Orthorhombic La3NbO7 from first principles

The starting structure is a calculated one from the Alexandria database (agm005968586).

We optimised the atoms and lattice with plane-wave r2SCAN in our DFT code, keeping the symmetry. For comparison we relaxed it with PBEsol (our DFT code) and the machine-learned potential SevenNet-l3i5.

Computing times, on virtual CPUs of a shared AMD EPYC server
Method | k-points | One run
r2SCAN (our DFT code) | 3×3×3 | 1.8 min on 1 CPU
r2SCAN (VASP) | 3×3×3 | not given
PBEsol (our DFT code) | 3×3×3 | 68 s on 1 CPU
TASK (VASP) | 3×3×3 | not given
LAK (VASP) | 3×3×3 | not given
HSE06 (our DFT code) | 2×2×2 | 75 s on 1 CPU
revPBE0 (our DFT code) | 2×2×2 | 80 s on 1 CPU
SevenNet-l3i5 | n/a | under 1 s on 1 CPU
One run is the wall time to compute the 22-atom cell from scratch, at fixed geometry with those k-points, plus any analysis of its bands, orbitals and charges, which differs between methods.

data_La3NbO7
_symmetry_space_group_name_H-M 'C2221'
_symmetry_Int_Tables_number 20
_cell_length_a 7.773
_cell_length_b 11.053
_cell_length_c 7.825
_cell_angle_alpha 90
_cell_angle_beta 90
_cell_angle_gamma 90
loop_
_atom_site_label
_atom_site_fract_x
_atom_site_fract_y
_atom_site_fract_z
O1 0 0.1285 0.75
O2 0 0.448 0.25
O3 0 0.1345 0.25
O4 0.3218 0.1228 0.0332
O5 0.1963 0.62 0.0221
Nb1 0.4991 0 0
La1 0.9803 0 0
La2 0.2339 0.2672 0.2556

Nb has 6 O at 1.95 to 2.04 Å.

At 0 K, PBEsol finds no imaginary vibration at the zone centre, though SevenNet-l3i5 finds it unstable, with imaginary vibration at the zone centre (down to 50i cm⁻¹).

Property | Method and value
Formation energy (eV/atom) | r2SCAN gives −3.572, PBEsol gives −3.355, SevenNet-l3i5 gives −3.282
Bulk modulus (GPa) | PBEsol gives 111
Shear modulus (GPa) | PBEsol gives 62

A sample of this composition has been made, with a cell that fits Cmcm (Chen et al., 2021).